CsRbO2Cl (Cm)

The starting structure is a calculated one from the Alexandria database (agm002115112).

How was it computed?
Structure relaxed by r2SCAN in our DFT code. Relaxed separately: the hybrid HSE06 (our DFT code), PBEsol (our DFT code) and the hybrid HSEsol+SOC (our DFT code).

Computing times, on virtual CPUs of a shared AMD EPYC server
Method | k-points | One run
r2SCAN (our DFT code) | 10×10×5 | 1.8 min on 1 CPU
PBEsol (our DFT code) | 10×10×5 | 64 s on 1 CPU
LAK (VASP) | 10×10×5 | not given
HSE06 (our DFT code) | 8×8×4 | 90 s on 4 CPUs
HSEsol+SOC (our DFT code) | 8×8×4 | 4.2 min on 12 CPUs
One run is the wall time to compute the 5-atom cell from scratch, at fixed geometry with those k-points, plus any analysis of its bands, orbitals and charges, which differs between methods.

HSE06 tends to make a metal's bands too wide and its moments too large, so a GGA is often nearer to measurement. HSEsol+SOC tends to make a metal's bands too wide and its moments too large, so a GGA is often nearer to measurement. HSEsol is HSE06's screened hybrid on PBEsol in place of PBE. The density of states is a broadened average over interpolated bands, and can be 20% or more from the value at the Fermi level itself.

Where are the atoms?
Monoclinic, Cm (No. 8), with a = 7.725 Å, b = 4.911 Å, c = 8.074 Å, β = 106.6°
O 4b (0.222, 0.136, 0.748)
Cl 2a (0.730, 0, 0.279)
Rb 2a (0.453, 0, 0.524)
Cs 2a (0.999, 0, 0.000)

What does the calculation predict?
Formation energy (eV/atom): r2SCAN gives −1.341, HSE06 gives −1.125, PBEsol gives −1.273
Volume per atom (Å³): r2SCAN gives 29.35, HSE06 gives 29.98, PBEsol gives 28.43, HSEsol+SOC gives 28.48
Bulk modulus (GPa): HSE06 gives 15
Density of states at E_F (states/eV per atom): r2SCAN gives 1.84, HSE06 gives 0.96, PBEsol gives 1.82, HSEsol+SOC gives 0.85
Shear modulus (GPa): HSE06 gives 6
Debye temperature from elasticity (K): HSE06 gives 153
Highest phonon at Γ (cm⁻¹): r2SCAN gives 1199, HSE06 gives 1262, PBEsol gives 1184

It has no band gap in r2SCAN, and the states at the Fermi level are mainly O p. It has none in HSE06 or HSEsol+SOC either. The hybrid HSE06 in the program VASP has no result, as it failed a test of convergence.

What is known of its stability?
At 0 K, r2SCAN finds a vibration that is very soft or unstable, though local-orbital PBEsol in the program CP2K finds no imaginary vibration at the zone centre.